Relaxed structures: RhNiCu6

In RhNiCu6, one Cu atom in 24 (next to 8 Cu and 4 Rh) was replaced by Li, Fe or Ag. All runs used one cell of 32 atoms, in which the atoms and the lattice relaxed.

RhNiCu6 (P4/mmm), relaxed in r2SCAN:
{"group": "P4/mmm", "cell": {"a": 3.6, "c": 7.189}, "sites": [["Cu", "1c", 0.5, 0.5, 0], ["Cu", "1d", 0.5, 0.5, 0.5], ["Cu", "4i", 0, 0.5, 0.241], ["Ni", "1a", 0, 0, 0], ["Rh", "1b", 0, 0, 0.5]]}

RhNiCu6 (P4/mmm), relaxed in HSE06:
{"group": "P4/mmm", "cell": {"a": 3.622, "c": 7.313}, "sites": [["Cu", "1c", 0.5, 0.5, 0], ["Cu", "1d", 0.5, 0.5, 0.5], ["Cu", "4i", 0, 0.5, 0.2419], ["Ni", "1a", 0, 0, 0], ["Rh", "1b", 0, 0, 0.5]]}

Li substituting for Cu (next to 8 Cu and 4 Rh) in RhNiCu6 (P4/mmm), 1 in 24, relaxed in r2SCAN:
{"group": "I4/mmm", "cell": {"a": 7.189, "c": 14.402}, "sites": [["Cu", "2a", 0, 0, 0], ["Cu", "4c", 0, 0.5, 0], ["Cu", "4d", 0, 0.5, 0.25], ["Cu", "4e", 0, 0, 0.2504], ["Cu", "16n", 0, 0.2499, 0.129], ["Cu", "16n", 0, 0.2514, 0.3698], ["Li", "2b", 0, 0, 0.5], ["Ni", "8f", 0.25, 0.25, 0.25], ["Rh", "8h", 0.2472, 0.2472, 0.5]]}

Li substituting for Cu (next to 8 Cu and 4 Rh) in RhNiCu6 (P4/mmm), 1 in 24, relaxed in PBEsol:
{"group": "I4/mmm", "cell": {"a": 7.167, "c": 14.33}, "sites": [["Cu", "2a", 0, 0, 0], ["Cu", "4c", 0, 0.5, 0], ["Cu", "4d", 0, 0.5, 0.25], ["Cu", "4e", 0, 0, 0.2504], ["Cu", "16n", 0, 0.25, 0.1288], ["Cu", "16n", 0, 0.2513, 0.3701], ["Li", "2b", 0, 0, 0.5], ["Ni", "8f", 0.25, 0.25, 0.25], ["Rh", "8h", 0.2476, 0.2476, 0.5]]}

Fe substituting for Cu (next to 8 Cu and 4 Rh) in RhNiCu6 (P4/mmm), 1 in 24, spin-polarized, relaxed in r2SCAN:
{"group": "I4/mmm", "cell": {"a": 7.163, "c": 14.571}, "sites": [["Cu", "2a", 0, 0, 0], ["Cu", "4c", 0, 0.5, 0], ["Cu", "4d", 0, 0.5, 0.25], ["Cu", "4e", 0, 0, 0.2486], ["Cu", "16n", 0, 0.2499, 0.1284], ["Cu", "16n", 0, 0.2506, 0.3685], ["Fe", "2b", 0, 0, 0.5], ["Ni", "8f", 0.25, 0.25, 0.25], ["Rh", "8h", 0.2452, 0.2452, 0.5]]}

Fe substituting for Cu (next to 8 Cu and 4 Rh) in RhNiCu6 (P4/mmm), 1 in 24, spin-polarized, relaxed in PBEsol:
{"group": "I4/mmm", "cell": {"a": 7.137, "c": 14.487}, "sites": [["Cu", "2a", 0, 0, 0], ["Cu", "4c", 0, 0.5, 0], ["Cu", "4d", 0, 0.5, 0.25], ["Cu", "4e", 0, 0, 0.2485], ["Cu", "16n", 0, 0.2499, 0.369], ["Cu", "16n", 0, 0.2501, 0.1281], ["Fe", "2b", 0, 0, 0.5], ["Ni", "8f", 0.25, 0.25, 0.25], ["Rh", "8h", 0.2451, 0.2451, 0.5]]}

Ag substituting for Cu (next to 8 Cu and 4 Rh) in RhNiCu6 (P4/mmm), 1 in 24, relaxed in r2SCAN:
{"group": "I4/mmm", "cell": {"a": 7.295, "c": 14.228}, "sites": [["Ag", "2b", 0, 0, 0.5], ["Cu", "2a", 0, 0, 0], ["Cu", "4c", 0, 0.5, 0], ["Cu", "4d", 0, 0.5, 0.25], ["Cu", "4e", 0, 0, 0.2532], ["Cu", "16n", 0, 0.2482, 0.1315], ["Cu", "16n", 0, 0.2563, 0.37], ["Ni", "8f", 0.25, 0.25, 0.25], ["Rh", "8h", 0.2421, 0.2421, 0]]}

Ag substituting for Cu (next to 8 Cu and 4 Rh) in RhNiCu6 (P4/mmm), 1 in 24, relaxed in PBEsol:
{"group": "I4/mmm", "cell": {"a": 7.27, "c": 14.158}, "sites": [["Ag", "2b", 0, 0, 0.5], ["Cu", "2a", 0, 0, 0], ["Cu", "4c", 0, 0.5, 0], ["Cu", "4d", 0, 0.5, 0.25], ["Cu", "4e", 0, 0, 0.253], ["Cu", "16n", 0, 0.2483, 0.1312], ["Cu", "16n", 0, 0.256, 0.3703], ["Ni", "8f", 0.25, 0.25, 0.25], ["Rh", "8h", 0.2425, 0.2425, 0]]}

Ag substituting for Cu (next to 8 Cu and 4 Rh) in RhNiCu6 (P4/mmm), 1 in 24, relaxed in HSE06:
{"group": "I4/mmm", "cell": {"a": 7.339, "c": 14.475}, "sites": [["Ag", "2b", 0, 0, 0.5], ["Cu", "2a", 0, 0, 0], ["Cu", "4c", 0, 0.5, 0], ["Cu", "4d", 0, 0.5, 0.25], ["Cu", "4e", 0, 0, 0.2529], ["Cu", "16n", 0, 0.2483, 0.1309], ["Cu", "16n", 0, 0.2558, 0.3706], ["Ni", "8f", 0.25, 0.25, 0.25], ["Rh", "8h", 0.2423, 0.2423, 0]]}
